Relaxed structures: CaLaPt4

In CaLaPt4, every Ca atom was replaced by In or Ba. Each began in the structure of CaLaPt4, and the atoms and the lattice relaxed within its symmetry.

CaLaPt4 (F-43m), relaxed in MS-B86bl (VASP):
{"group": "F-43m", "cell": {"a": 7.704}, "sites": [["Ca", "4a", 0, 0, 0], ["La", "4c", 0.25, 0.25, 0.25], ["Pt", "16e", 0.1254, 0.1254, 0.6254]]}

InLaPt4 (F-43m), relaxed in MS-B86bl (VASP):
{"group": "F-43m", "cell": {"a": 7.646}, "sites": [["In", "4a", 0, 0, 0], ["La", "4c", 0.25, 0.25, 0.25], ["Pt", "16e", 0.1257, 0.1257, 0.6257]]}

InLaPt4 (F-43m), relaxed in r2SCAN+SOC (our DFT code):
{"group": "F-43m", "cell": {"a": 7.69}, "sites": [["In", "4a", 0, 0, 0], ["La", "4c", 0.25, 0.25, 0.25], ["Pt", "16e", 0.1258, 0.1258, 0.6258]]}

BaLaPt4 (F-43m), relaxed in MS-B86bl (VASP):
{"group": "F-43m", "cell": {"a": 7.839}, "sites": [["Ba", "4a", 0, 0, 0], ["La", "4c", 0.25, 0.25, 0.25], ["Pt", "16e", 0.1248, 0.1248, 0.6248]]}

BaLaPt4 (F-43m), relaxed in r2SCAN+SOC (our DFT code):
{"group": "F-43m", "cell": {"a": 7.89}, "sites": [["Ba", "4a", 0, 0, 0], ["La", "4c", 0.25, 0.25, 0.25], ["Pt", "16e", 0.1248, 0.1248, 0.6248]]}

BaLaPt4 (F-43m), held on the lattice of CaLaPt4, relaxed in r2SCAN (our DFT code):
{"group": "F-43m", "cell": {"a": 7.74}, "sites": [["Ba", "4a", 0, 0, 0], ["La", "4c", 0.25, 0.25, 0.25], ["Pt", "16e", 0.1248, 0.1248, 0.6248]]}

BaLaPt4 (F-43m), held on the lattice of CaLaPt4, relaxed in PBEsol (our DFT code):
{"group": "F-43m", "cell": {"a": 7.679}, "sites": [["Ba", "4a", 0, 0, 0], ["La", "4c", 0.25, 0.25, 0.25], ["Pt", "16e", 0.1249, 0.1249, 0.6249]]}

BaLaPt4 (F-43m), held on the lattice of CaLaPt4, relaxed in MS-B86bl (VASP):
{"group": "F-43m", "cell": {"a": 7.704}, "sites": [["Ba", "4a", 0, 0, 0], ["La", "4c", 0.25, 0.25, 0.25], ["Pt", "16e", 0.1248, 0.1248, 0.6248]]}

BaLaPt4 (F-43m), held on the lattice of CaLaPt4, relaxed in r2SCAN+SOC (our DFT code):
{"group": "F-43m", "cell": {"a": 7.732}, "sites": [["Ba", "4a", 0, 0, 0], ["La", "4c", 0.25, 0.25, 0.25], ["Pt", "16e", 0.1248, 0.1248, 0.6248]]}
